Relaxed structures: CoCuSi2

In CoCuSi2, every Co atom was replaced by Fe, Ni or Zn. Each began in the structure of CoCuSi2, and the atoms and the lattice relaxed within its symmetry.

CoCuSi2 (Pmn21), relaxed in PBEsol (GPAW):
{"group": "Pmn2_1", "cell": {"a": 3.412, "b": 5.126, "c": 5.58}, "sites": [["Co", "2a", 0, 0.7566, 0.8122], ["Cu", "2a", 0, 0.2678, 0.6824], ["Si", "2a", 0, 0.4165, 0.0901], ["Si", "2a", 0, 0.9355, 0.4153]]}

ZnCuSi2 (Pmn21), held on the lattice of CoCuSi2, relaxed in PBEsol (GPAW):
{"group": "Pmn2_1", "cell": {"a": 3.413, "b": 5.126, "c": 5.579}, "sites": [["Cu", "2a", 0, 0.2575, 0.6624], ["Si", "2a", 0, 0.4099, 0.0742], ["Si", "2a", 0, 0.8766, 0.4219], ["Zn", "2a", 0, 0.7879, 0.8414]]}
